Relaxed structures: La5Co2Te

In La5Co2Te, one Co atom in 8 was replaced by Al or Ni. All runs used one cell of 32 atoms, in which the atoms and the lattice relaxed.

La5Co2Te (Fmmm), relaxed in PBEsol:
{"group": "Fmmm", "cell": {"a": 11.125, "b": 11.158, "c": 13.517}, "sites": [["Co", "8g", 0.1458, 0, 0], ["Co", "8h", 0, 0.1461, 0.5], ["La", "8e", 0.25, 0.25, 0], ["La", "16m", 0, 0.1546, 0.1325], ["La", "16n", 0.155, 0, 0.3675], ["Te", "8f", 0.25, 0.25, 0.25]]}

La5Co2Te (Fmmm), relaxed in HSE06 (doubtful: this method may have relaxed the cell to another structure than the given one):
{"group": "Fmmm", "cell": {"a": 11.289, "b": 11.367, "c": 13.906}, "sites": [["Co", "8g", 0.1859, 0, 0.5], ["Co", "8h", 0, 0.1858, 0], ["La", "8e", 0.25, 0.25, 0], ["La", "16m", 0, 0.1501, 0.368], ["La", "16n", 0.151, 0, 0.132], ["Te", "8f", 0.25, 0.25, 0.25]]}

Al substituting for Co in La5Co2Te (Fmmm), 1 in 8, relaxed in PBEsol:
{"group": "Cmm2", "cell": {"a": 11.133, "b": 13.74, "c": 11.229}, "sites": [["Al", "2b", 0, 0.5, 0.8987], ["Co", "2a", 0, 0, 0.0836], ["Co", "2a", 0, 0, 0.3118], ["Co", "2b", 0, 0.5, 0.6738], ["Co", "4d", 0.1349, 0.5, 0.2915], ["Co", "4d", 0.1375, 0, 0.7173], ["La", "4d", 0.2201, 0, 0.0247], ["La", "4d", 0.2406, 0.5, 0.4724], ["La", "4e", 0, 0.1253, 0.5779], ["La", "4e", 0, 0.1361, 0.8824], ["La", "4e", 0, 0.3613, 0.4351], ["La", "4e", 0, 0.3699, 0.1243], ["La", "8f", 0.1483, 0.1427, 0.2529], ["La", "8f", 0.1708, 0.3698, 0.7427], ["Te", "4c", 0.25, 0.25, 0.0012], ["Te", "4c", 0.25, 0.25, 0.4982]]}

Al substituting for Co in La5Co2Te (Fmmm), 1 in 8, relaxed in HSE06:
{"group": "Cmm2", "cell": {"a": 11.298, "b": 14.002, "c": 11.561}, "sites": [["Al", "2b", 0, 0.5, 0.8978], ["Co", "2a", 0, 0, 0.0781], ["Co", "2a", 0, 0, 0.3027], ["Co", "2b", 0, 0.5, 0.6822], ["Co", "4d", 0.1386, 0.5, 0.3042], ["Co", "4d", 0.1397, 0, 0.7119], ["La", "4d", 0.2162, 0, 0.0237], ["La", "4d", 0.2381, 0.5, 0.4699], ["La", "4e", 0, 0.1233, 0.5844], ["La", "4e", 0, 0.1353, 0.8831], ["La", "4e", 0, 0.3584, 0.4322], ["La", "4e", 0, 0.3738, 0.1242], ["La", "8f", 0.1481, 0.1408, 0.2516], ["La", "8f", 0.171, 0.3717, 0.7419], ["Te", "4c", 0.25, 0.25, 0.0028], ["Te", "4c", 0.25, 0.25, 0.4963]]}

Ni substituting for Co in La5Co2Te (Fmmm), 1 in 8, relaxed in PBEsol (doubtful: the cells may differ in a second way, such as a distortion that only some of them made, so their differences needn't come from the stated change):
{"group": "Cmm2", "cell": {"a": 10.942, "b": 13.442, "c": 11.518}, "sites": [["Co", "2a", 0, 0, 0.103], ["Co", "2a", 0, 0, 0.3934], ["Co", "2b", 0, 0.5, 0.6049], ["Co", "4d", 0.1393, 0.5, 0.2448], ["Co", "4d", 0.1426, 0, 0.7462], ["La", "4d", 0.2187, 0, 0.0184], ["La", "4d", 0.2208, 0.5, 0.5174], ["La", "4e", 0, 0.1308, 0.5773], ["La", "4e", 0, 0.133, 0.8799], ["La", "4e", 0, 0.3672, 0.3829], ["La", "4e", 0, 0.3674, 0.0834], ["La", "8f", 0.1597, 0.1311, 0.2619], ["La", "8f", 0.1617, 0.3682, 0.7596], ["Ni", "2b", 0, 0.5, 0.8876], ["Te", "4c", 0.25, 0.25, 0.0061], ["Te", "4c", 0.25, 0.25, 0.5062]]}

Ni substituting for Co in La5Co2Te (Fmmm), 1 in 8, relaxed in HSE06 (doubtful: the cells may differ in a second way, such as a distortion that only some of them made, so their differences needn't come from the stated change):
{"group": "Cmm2", "cell": {"a": 11.05, "b": 13.623, "c": 12.095}, "sites": [["Co", "2a", 0, 0, 0.0851], ["Co", "2a", 0, 0, 0.4331], ["Co", "2b", 0, 0.5, 0.5927], ["Co", "4d", 0.1584, 0.5, 0.2611], ["Co", "4d", 0.1614, 0, 0.765], ["La", "4d", 0.2088, 0, 0.0179], ["La", "4d", 0.2095, 0.5, 0.519], ["La", "4e", 0, 0.1301, 0.8674], ["La", "4e", 0, 0.1303, 0.5675], ["La", "4e", 0, 0.3644, 0.0746], ["La", "4e", 0, 0.3698, 0.3694], ["La", "8f", 0.1622, 0.1276, 0.2609], ["La", "8f", 0.1626, 0.3709, 0.7606], ["Ni", "2b", 0, 0.5, 0.9058], ["Te", "4c", 0.25, 0.25, 0.0037], ["Te", "4c", 0.25, 0.25, 0.503]]}
